Relaxed structures: ZrTi3O8

One point defect at a time was put into ZrTi3O8: O vacancy (site 5 of 8); Zr-on-Ti antisite (site 3 of 3). The perfect cell has 36 atoms. Its lattice was held, and the atoms relaxed.

A neutral O vacancy (site 5 of 8) in ZrTi3O8 (Cm), 36-atom cell, spin-polarized, relaxed in PBEsol (VASP):
35
Lattice="2.7271 0 -7.1464 -5.2834 5.7562 0.0001 5.2834 5.7562 -0.0001" pbc="T T T"
Zr -2.458 5.756 -7.117
O 3.278 1.95 -6.972
O 3.278 9.562 -6.972
O 3.279 5.756 -6.845
O 4.791 3.859 -6.374
O 4.791 7.654 -6.374
O -0.488 5.756 -6.338
Ti -0.197 3.804 -6.241
Ti 5.121 5.756 -6.171
Ti -0.197 7.708 -6.241
O 1.586 3.918 -5.461
O 1.586 7.594 -5.461
O 6.98 5.756 -5.43
O -0.65 3.722 -4.32
O 4.817 5.756 -4.285
O -0.65 7.79 -4.32
Ti 1.236 3.63 -3.598
Ti -3.837 5.756 -3.578
Ti 1.236 7.882 -3.598
O 1.66 1.907 -3.369
O 1.66 9.606 -3.369
O 2.946 4.151 -2.952
O 2.946 7.362 -2.952
O -1.949 5.756 -2.802
Ti -1.711 3.887 -2.732
Ti -1.711 7.626 -2.732
Ti 3.807 5.756 -2.629
O 0.231 4.02 -2.058
O 0.231 7.492 -2.058
O 5.615 5.756 -1.989
O -1.945 3.762 -0.796
O -1.945 7.75 -0.796
O 3.421 5.756 -0.724
Zr 0.037 3.865 -0.029
Zr 0.037 7.647 -0.029

A neutral Zr-on-Ti antisite (site 3 of 3) in ZrTi3O8 (Cm), 36-atom cell, relaxed in PBEsol (VASP):
36
Lattice="2.7271 0 -7.1464 -5.2834 5.7562 0.0001 5.2834 5.7562 -0.0001" pbc="T T T"
Zr -2.446 5.756 -7.13
O 3.298 5.756 -6.954
O 3.294 1.936 -6.944
O 3.294 9.577 -6.944
O 4.783 3.845 -6.367
O 4.783 7.667 -6.367
O -0.483 5.756 -6.311
Ti -0.2 3.817 -6.187
Ti 5.126 5.756 -6.213
Ti -0.2 7.695 -6.187
O 1.604 3.812 -5.475
O 6.949 5.756 -5.464
O 1.604 7.7 -5.475
O -0.603 3.801 -4.314
O 4.796 5.756 -4.346
O -0.603 7.711 -4.314
Ti 1.28 3.814 -3.583
Ti -3.909 5.756 -3.583
Ti 1.28 7.698 -3.583
O 1.618 5.756 -3.468
O 1.718 1.902 -3.437
O 1.718 9.611 -3.437
O -2.061 5.756 -2.872
O 3.117 3.773 -2.848
O 3.117 7.74 -2.848
Ti -1.721 3.853 -2.695
Zr 3.593 5.756 -2.717
Ti -1.721 7.66 -2.695
O 0.193 3.805 -2.043
O 5.602 5.756 -2.005
O 0.193 7.707 -2.043
O -1.952 3.863 -0.78
O -1.952 7.649 -0.78
O 3.402 5.756 -0.692
Zr 0.035 3.845 -0.02
Zr 0.035 7.668 -0.02
